Relaxed structures: CaPb2S3

In CaPb2S3, every S atom was replaced by Se or Te. Each began in the structure of CaPb2S3, and the atoms and the lattice relaxed within its symmetry.

CaPb2S3 (I4/mmm), relaxed in optB88-vdW (VASP):
{"group": "I4/mmm", "cell": {"a": 4.17, "c": 17.671}, "sites": [["Ca", "2a", 0, 0, 0], ["Pb", "4e", 0, 0, 0.3345], ["S", "2b", 0, 0, 0.5], ["S", "4e", 0, 0, 0.1601]]}

CaPb2S3 (I4/mmm), relaxed in MS2 (VASP):
{"group": "I4/mmm", "cell": {"a": 4.144, "c": 17.576}, "sites": [["Ca", "2a", 0, 0, 0], ["Pb", "4e", 0, 0, 0.3345], ["S", "2b", 0, 0, 0.5], ["S", "4e", 0, 0, 0.1609]]}

CaPb2S3 (I4/mmm), relaxed in LDA (SIESTA):
{"group": "I4/mmm", "cell": {"a": 4.102, "c": 17.373}, "sites": [["Ca", "2a", 0, 0, 0], ["Pb", "4e", 0, 0, 0.3343], ["S", "2b", 0, 0, 0.5], ["S", "4e", 0, 0, 0.1607]]}

CaPb2Se3 (I4/mmm), relaxed in HSE06 (VASP):
{"group": "I4/mmm", "cell": {"a": 4.318, "c": 18.327}, "sites": [["Ca", "2a", 0, 0, 0], ["Pb", "4e", 0, 0, 0.3347], ["Se", "2b", 0, 0, 0.5], ["Se", "4e", 0, 0, 0.1623]]}

CaPb2Se3 (I4/mmm), relaxed in PBEsol (Quantum ESPRESSO):
{"group": "I4/mmm", "cell": {"a": 4.268, "c": 18.107}, "sites": [["Ca", "2a", 0, 0, 0], ["Pb", "4e", 0, 0, 0.3341], ["Se", "2b", 0, 0, 0.5], ["Se", "4e", 0, 0, 0.1628]]}

CaPb2Se3 (I4/mmm), relaxed in r2SCAN (VASP):
{"group": "I4/mmm", "cell": {"a": 4.323, "c": 18.341}, "sites": [["Ca", "2a", 0, 0, 0], ["Pb", "4e", 0, 0, 0.3343], ["Se", "2b", 0, 0, 0.5], ["Se", "4e", 0, 0, 0.1622]]}

CaPb2Se3 (I4/mmm), relaxed in MS2 (VASP):
{"group": "I4/mmm", "cell": {"a": 4.289, "c": 18.192}, "sites": [["Ca", "2a", 0, 0, 0], ["Pb", "4e", 0, 0, 0.334], ["Se", "2b", 0, 0, 0.5], ["Se", "4e", 0, 0, 0.1629]]}

CaPb2Se3 (I4/mmm), relaxed in LDA (SIESTA):
{"group": "I4/mmm", "cell": {"a": 4.25, "c": 18.024}, "sites": [["Ca", "2a", 0, 0, 0], ["Pb", "4e", 0, 0, 0.3337], ["Se", "2b", 0, 0, 0.5], ["Se", "4e", 0, 0, 0.1621]]}

CaPb2Te3 (I4/mmm), relaxed in PBEsol (Quantum ESPRESSO):
{"group": "I4/mmm", "cell": {"a": 4.523, "c": 19.218}, "sites": [["Ca", "2a", 0, 0, 0], ["Pb", "4e", 0, 0, 0.3335], ["Te", "2b", 0, 0, 0.5], ["Te", "4e", 0, 0, 0.165]]}

CaPb2Te3 (I4/mmm), relaxed in r2SCAN (VASP):
{"group": "I4/mmm", "cell": {"a": 4.591, "c": 19.512}, "sites": [["Ca", "2a", 0, 0, 0], ["Pb", "4e", 0, 0, 0.3335], ["Te", "2b", 0, 0, 0.5], ["Te", "4e", 0, 0, 0.1647]]}

CaPb2Te3 (I4/mmm), relaxed in optB88-vdW (VASP):
{"group": "I4/mmm", "cell": {"a": 4.591, "c": 19.498}, "sites": [["Ca", "2a", 0, 0, 0], ["Pb", "4e", 0, 0, 0.3331], ["Te", "2b", 0, 0, 0.5], ["Te", "4e", 0, 0, 0.1639]]}

CaPb2Te3 (I4/mmm), relaxed in MS2 (VASP):
{"group": "I4/mmm", "cell": {"a": 4.541, "c": 19.308}, "sites": [["Ca", "2a", 0, 0, 0], ["Pb", "4e", 0, 0, 0.3336], ["Te", "2b", 0, 0, 0.5], ["Te", "4e", 0, 0, 0.1654]]}

CaPb2Te3 (I4/mmm), relaxed in LDA (SIESTA):
{"group": "I4/mmm", "cell": {"a": 4.496, "c": 19.1}, "sites": [["Ca", "2a", 0, 0, 0], ["Pb", "4e", 0, 0, 0.3333], ["Te", "2b", 0, 0, 0.5], ["Te", "4e", 0, 0, 0.1644]]}

CaPb2Se3 (I4/mmm), held on the lattice of CaPb2S3, relaxed in HSE06 (VASP):
{"group": "I4/mmm", "cell": {"a": 4.167, "c": 17.685}, "sites": [["Ca", "2a", 0, 0, 0], ["Pb", "4e", 0, 0, 0.3337], ["Se", "2b", 0, 0, 0.5], ["Se", "4e", 0, 0, 0.1625]]}

CaPb2Se3 (I4/mmm), held on the lattice of CaPb2S3, relaxed in PBEsol (Quantum ESPRESSO):
{"group": "I4/mmm", "cell": {"a": 4.12, "c": 17.463}, "sites": [["Ca", "2a", 0, 0, 0], ["Pb", "4e", 0, 0, 0.3334], ["Se", "2b", 0, 0, 0.5], ["Se", "4e", 0, 0, 0.1627]]}

CaPb2Se3 (I4/mmm), held on the lattice of CaPb2S3, relaxed in r2SCAN (VASP):
{"group": "I4/mmm", "cell": {"a": 4.171, "c": 17.697}, "sites": [["Ca", "2a", 0, 0, 0], ["Pb", "4e", 0, 0, 0.3335], ["Se", "2b", 0, 0, 0.5], ["Se", "4e", 0, 0, 0.1623]]}

CaPb2Se3 (I4/mmm), held on the lattice of CaPb2S3, relaxed in MS2 (VASP):
{"group": "I4/mmm", "cell": {"a": 4.143, "c": 17.577}, "sites": [["Ca", "2a", 0, 0, 0], ["Pb", "4e", 0, 0, 0.3333], ["Se", "2b", 0, 0, 0.5], ["Se", "4e", 0, 0, 0.163]]}

CaPb2Se3 (I4/mmm), held on the lattice of CaPb2S3, relaxed in LDA (SIESTA):
{"group": "I4/mmm", "cell": {"a": 4.103, "c": 17.373}, "sites": [["Ca", "2a", 0, 0, 0], ["Pb", "4e", 0, 0, 0.3331], ["Se", "2b", 0, 0, 0.5], ["Se", "4e", 0, 0, 0.162]]}
